Relaxed structures: HfW2O8

In HfW2O8, every O atom was replaced by S or Se. Each began in the structure of HfW2O8, and the atoms and the lattice relaxed within its symmetry.

HfW2O8 (P-3m1), relaxed in rev-vdW-DF2 (VASP):
{"group": "P-3m1", "cell": {"a": 5.909, "c": 5.891}, "sites": [["Hf", "1a", 0, 0, 0], ["O", "2d", "1/3", "2/3", 0.5939], ["O", "6i", 0.1657, 0.3315, 0.1988], ["W", "2d", "1/3", "2/3", 0.2978]]}

HfW2O8 (P-3m1), relaxed in vdW-DF2 (VASP):
{"group": "P-3m1", "cell": {"a": 5.983, "c": 6.145}, "sites": [["Hf", "1a", 0, 0, 0], ["O", "2d", "1/3", "2/3", 0.5794], ["O", "6i", 0.1661, 0.3322, 0.1938], ["W", "2d", "1/3", "2/3", 0.2923]]}

HfW2O8 (P-3m1), relaxed in r2SCAN+D3(BJ) (VASP):
{"group": "P-3m1", "cell": {"a": 5.874, "c": 5.822}, "sites": [["Hf", "1a", 0, 0, 0], ["O", "2d", "1/3", "2/3", 0.5975], ["O", "6i", 0.1657, 0.3315, 0.2], ["W", "2d", "1/3", "2/3", 0.2998]]}

HfW2S8 (P-3m1), unstable to distortion according to a learned potential, relaxed in vdW-DF2 (VASP):
{"group": "P-3m1", "cell": {"a": 7.344, "c": 6.658}, "sites": [["Hf", "1a", 0, 0, 0], ["S", "2d", "1/3", "2/3", 0.6428], ["S", "6i", 0.1619, 0.3239, 0.2295], ["W", "2d", "1/3", "2/3", 0.3183]]}

HfW2S8 (P-3m1), unstable to distortion according to a learned potential, relaxed in LDA (SIESTA):
{"group": "P-3m1", "cell": {"a": 7.122, "c": 5.854}, "sites": [["Hf", "1a", 0, 0, 0], ["S", "2d", "1/3", "2/3", 0.7066], ["S", "6i", 0.1599, 0.3198, 0.2538], ["W", "2d", "1/3", "2/3", 0.3441]]}

HfW2Se8 (P-3m1), unstable to distortion according to a learned potential, relaxed in vdW-DF2 (VASP):
{"group": "P-3m1", "cell": {"a": 7.754, "c": 6.879}, "sites": [["Hf", "1a", 0, 0, 0], ["Se", "2d", "1/3", "2/3", 0.6587], ["Se", "6i", 0.1601, 0.3203, 0.2381], ["W", "2d", "1/3", "2/3", 0.3233]]}

HfW2Se8 (P-3m1), unstable to distortion according to a learned potential, relaxed in LDA (SIESTA):
{"group": "P-3m1", "cell": {"a": 7.499, "c": 6.097}, "sites": [["Hf", "1a", 0, 0, 0], ["Se", "2d", "1/3", "2/3", 0.7167], ["Se", "6i", 0.1591, 0.3182, 0.256], ["W", "2d", "1/3", "2/3", 0.3461]]}
